Relaxed structures: Sn2HfGeN4

In Sn2HfGeN4, one Ge atom in 4 was replaced by Al or Sb. All runs used one cell of 32 atoms, in which the atoms and the lattice relaxed.

Al substituting for Ge in Sn2HfGeN4 (Cm), 1 in 4, relaxed in PBE (VASP):
32
Lattice="2.9928 5.8915 -4.3984 2.9928 -5.8915 -4.3984 -3.7648 0 -8.7191" pbc="T T T"
N 1.07 0 -14.104
Sn 3.28 0 -14.029
Ge 0.011 0 -12.59
N 0.386 -4.464 -11.351
Hf 1.81 -2.958 -11.431
N 0.407 -1.407 -11.365
N 0.407 1.407 -11.365
Hf 1.81 2.958 -11.431
N 0.386 4.464 -11.351
Sn -1.127 -2.947 -10.639
Sn 3.719 0 -10.647
Sn -1.127 2.947 -10.639
N 2.946 -2.947 -9.727
N -1.93 0 -9.712
N 2.946 2.947 -9.727
Sn 0.217 0 -9.568
N 0.046 -2.884 -8.667
N 4.895 0 -8.747
N 0.046 2.884 -8.667
Ge 1.882 -2.937 -8.218
Al -2.997 0 -8.188
Ge 1.882 2.937 -8.218
Hf 3.713 0 -7.104
N 2.263 -4.35 -6.992
N 2.291 -1.535 -6.987
N 2.291 1.535 -6.987
N 2.263 4.35 -6.992
Sn 0.766 0 -6.254
Sn 2.167 -2.977 -5.198
Sn 2.167 2.977 -5.198
N 1.929 0 -4.299
Hf 0.705 0 -2.657

Sb substituting for Ge in Sn2HfGeN4 (Cm), 1 in 4, spin-polarized, relaxed in PBE (VASP):
32
Lattice="3.0297 5.9311 -4.4933 3.0297 -5.9311 -4.4933 -3.7756 0 -8.8833" pbc="T T T"
N 1.096 0 -14.395
Sn 3.316 0 -14.186
Ge 0.045 0 -12.863
Hf 1.9 -2.925 -11.633
N 0.465 -1.411 -11.63
N 0.465 1.411 -11.63
Hf 1.9 2.925 -11.633
N 0.489 -4.446 -11.428
N 0.489 4.446 -11.428
Sn 3.769 0 -10.938
Sn -1.082 -2.918 -10.79
Sn -1.082 2.918 -10.79
N -1.843 0 -10.138
N 2.977 -2.924 -9.894
N 2.977 2.924 -9.894
Sn 0.397 0 -9.842
N 4.717 0 -8.925
N 0.066 -2.9 -8.796
N 0.066 2.9 -8.796
Ge 1.917 -2.947 -8.372
Sb -3.009 0 -8.4
Ge 1.917 2.947 -8.372
N 2.321 -4.384 -7.163
Hf 3.667 0 -7.187
N 2.321 4.384 -7.163
N 2.281 -1.559 -7.103
N 2.281 1.559 -7.103
Sn 0.737 0 -6.425
Sn 2.178 -2.985 -5.314
Sn 2.178 2.985 -5.314
N 1.979 0 -4.476
Hf 0.706 0 -2.886
